Relaxed structures: Si4GeC3

In Si4GeC3, one Si atom in 16 was replaced by Al, In or Sn. All runs used one cell of 32 atoms, in which the atoms and the lattice relaxed.

Si4GeC3 (P-43m), relaxed in PBE (GPAW):
{"group": "P-43m", "cell": {"a": 4.699}, "sites": [["C", "3c", 0, 0.5, 0.5], ["Ge", "1a", 0, 0, 0], ["Si", "4e", 0.2731, 0.2731, 0.2731]]}

Al substituting for Si in Si4GeC3 (P-43m), 1 in 16, relaxed in PBE (GPAW):
{"group": "R3m", "cell": {"a": 13.381, "c": 8.071}, "sites": [["Al", "3a", 0, 0, 0.9622], ["C", "9b", 0.0885, 0.1769, 0.9183], ["C", "9b", 0.1663, 0.0831, 0.585], ["C", "18c", 0.0014, 0.2507, 0.2507], ["Ge", "3a", 0, 0, 0.2535], ["Ge", "9b", 0.1676, 0.3353, 0.5859], ["Si", "9b", 0.0009, 0.5005, 0.9763], ["Si", "9b", 0.0762, 0.1524, 0.6746], ["Si", "9b", 0.1835, 0.0917, 0.3386], ["Si", "18c", 0.0168, 0.26, 0.0073]]}

In substituting for Si in Si4GeC3 (P-43m), 1 in 16, relaxed in PBE (GPAW):
{"group": "R3m", "cell": {"a": 13.484, "c": 8.083}, "sites": [["C", "9b", 0.095, 0.1899, 0.9139], ["C", "9b", 0.1666, 0.0833, 0.5859], ["C", "18c", 0.0028, 0.2512, 0.2503], ["Ge", "3a", 0, 0, 0.2717], ["Ge", "9b", 0.1687, 0.3374, 0.5853], ["In", "3a", 0, 0, 0.9655], ["Si", "9b", 0.0012, 0.5006, 0.9757], ["Si", "9b", 0.0773, 0.1547, 0.6731], ["Si", "9b", 0.1855, 0.0927, 0.3389], ["Si", "18c", 0.0174, 0.2631, 0.0071]]}

Sn substituting for Si in Si4GeC3 (P-43m), 1 in 16, relaxed in PBE (GPAW):
{"group": "R3m", "cell": {"a": 13.442, "c": 8.156}, "sites": [["C", "9b", 0.0931, 0.1862, 0.9117], ["C", "9b", 0.1671, 0.0835, 0.5857], ["C", "18c", 0.0022, 0.2507, 0.2498], ["Ge", "3a", 0, 0, 0.2718], ["Ge", "9b", 0.1683, 0.3366, 0.5829], ["Si", "9b", 0.0004, 0.5002, 0.9767], ["Si", "9b", 0.0776, 0.1552, 0.672], ["Si", "9b", 0.1843, 0.0921, 0.3417], ["Si", "18c", 0.0165, 0.2623, 0.0069], ["Sn", "3a", 0, 0, 0.9758]]}
